Computed properties of Na2WSe4 (Fd-3m)

Na2WSe4 was modelled from Na2WO4 (Fd-3m) by replacing O by Se.

PBE: plane-wave DFT (GPAW), gave the structure
HSE06@PBE: hybrid DFT (GPAW), at the PBE geometry
PET-MAD-S 1.6: machine-learned potential, relaxed for itself

Computing times, on virtual CPUs of a shared server
Method | k-points | One run
PBE (GPAW) | 4×4×4 | 2.6 min on 4 CPUs
HSE06@PBE (GPAW) | 2×2×2 | 98 s on 6 CPUs
PET-MAD-S 1.6 | n/a | under 1 s on 1 CPU
One run is the wall time to compute the 14-atom cell from scratch, at fixed geometry with those k-points, plus any analysis of its bands, orbitals and charges, which differs between methods.

Spin-orbit coupling is left out of the properties listed below, though the crystal holds W.

The crystal is cubic (Fd-3m). Its primitive cell in fractional coordinates:
a, b, c = 8.302, 8.302, 8.302 Å; α, β, γ = 60°, 60°, 60°
Se 0.4056 0.8648 0.8648
Se 0.8648 0.4056 0.8648
Se 0.8648 0.8648 0.4056
Se 0.8648 0.8648 0.8648
Se 0.8444 0.3852 0.3852
Se 0.3852 0.8444 0.3852
Se 0.3852 0.3852 0.8444
Se 0.3852 0.3852 0.3852
Na 0.625 0.125 0.125
Na 0.125 0.625 0.125
Na 0.125 0.125 0.625
Na 0.125 0.125 0.125
W 0.75 0.75 0.75
W 0.5 0.5 0.5

Na has 6 Se at 3.06 Å; W has 4 Se at 2.33 Å.

Property | Method and value
Band gap (eV) | PBE gives 1.26, HSE06@PBE gives 2.11
Formation energy (eV/atom) | PBE gives −0.607
Volume per atom (Å³) | PBE gives 28.90, PET-MAD-S 1.6 gives 27.82
Bulk modulus (GPa) | PET-MAD-S 1.6 gives 25

In PBE the gap is direct; the valence edge is mainly Se p; the conduction edge is mainly W d. mBJ in the program VASP has no result, as it failed a test of convergence.

At 0 K, PET-MAD-S 1.6 finds no imaginary vibration at the zone centre.